Magnetic moments of Be6GdAu3Al (R-3c)

The starting structure is that of GdAu3Al7 (R-3c), with the Al on one of its sites replaced by Be.

Method
VASP relaxed the atoms and the lattice in PBE+U, with PBE PAW potentials (Be, Al, Gd, Au), a 520 eV cutoff, Gaussian smearing of 0.1 eV, U = 6 eV on Gd f and 4×4×4 k-points along the computed cell's own vectors. The spins are collinear and spin–orbit coupling is left out, so no moment has an orbital part. An atom's moment is the part within a sphere round it, so the atoms' moments needn't add up to the cell's. In a test, a search of spin orders like the one below ended with antiparallel spins for three in four known antiferromagnets, and with parallel ones for seven in eight ferromagnets.

Computing times, on virtual CPUs of a shared Intel Xeon server
Method | k-points | Work | Runs | Total CPU time
PBE+U (VASP) | 4×4×4 | 1 cell of 22 atoms, relaxed | 3 | 93 min
A total includes any relaxation, mostly from another method's geometry, and further runs for band edges, spin states, other properties or references, whose cells and meshes can differ.

The PBE+U formation energy is against the pure elements, each relaxed by the same method, and has no fitted corrections. In a test on known compounds, such values lay typically 0.05 eV per atom from measured enthalpies, and over 0.18 in one case of ten. It doesn't show whether the crystal is stable against other compounds.

Structure
The crystal is trigonal (R-3c). Its 22-atom cell in fractional coordinates:
a, b, c = 8.094, 8.094, 8.094 Å; α, β, γ = 53.93°, 53.93°, 53.93°
Be 0.6658 0.869 0.0207
Be 0.869 0.0207 0.6658
Be 0.0207 0.6658 0.869
Be 0.631 0.8342 0.4793
Be 0.8342 0.4793 0.631
Be 0.4793 0.631 0.8342
Be 0.3342 0.131 0.9793
Be 0.131 0.9793 0.3342
Be 0.5207 0.369 0.1658
Be 0.1658 0.5207 0.369
Be 0.369 0.1658 0.5207
Be 0.9793 0.3342 0.131
Al 0.25 0.25 0.25
Al 0.75 0.75 0.75
Gd 0 0 0
Gd 0.5 0.5 0.5
Au 0.1086 0.3914 0.75
Au 0.3914 0.75 0.1086
Au 0.75 0.1086 0.3914
Au 0.8914 0.6086 0.25
Au 0.6086 0.25 0.8914
Au 0.25 0.8914 0.6086

Spin moments in μB, in the same order of atoms:
PBE+U: 0.00 0.00 0.00 0.00 0.00 0.00 0.00 0.00 0.00 0.00 0.00 0.00 0.00 0.00 6.92 6.92 0.00 0.00 0.00 0.00 0.00 0.00

Results
Property | Method and value
Net spin moment of the 22-atom cell | PBE+U gives 14.43 μB
Formation energy | PBE+U gives −0.144 eV/atom
Volume | PBE+U gives 14.62 Å³ per atom

In PBE+U the state given has parallel spins, and no gap or one of under 0.1 eV. Its spins started with sizes of 7 μB on Gd. The crystal was first relaxed from a start with parallel spins, and one other pattern of signs was then tried at that geometry. The first state is the one given. The other had antiparallel spins that cancel, and lay 6 meV per atom of Gd above it. So small a difference leaves the true order open. The relaxation kept the symmetry of the atoms and their starting spins. Any distortions of under 0.02 Å were then averaged out.